Relaxed structures: Sn4Ge3

In Sn4Ge3, every Sn atom was replaced by Si or Ta. Each began in the structure of Sn4Ge3, and the atoms and the lattice relaxed within its symmetry.

Ta4Ge3 (C2/m), relaxed in PBE (Quantum ESPRESSO):
{"group": "C2/m", "cell": {"a": 12.809, "b": 3.709, "c": 5.535, "beta": 107.22}, "sites": [["Ge", "2a", 0, 0, 0], ["Ge", "4i", 0.2158, 0, 0.3002], ["Ta", "4i", 0.0677, 0.5, 0.3508], ["Ta", "4i", 0.1535, 0, 0.7799]]}
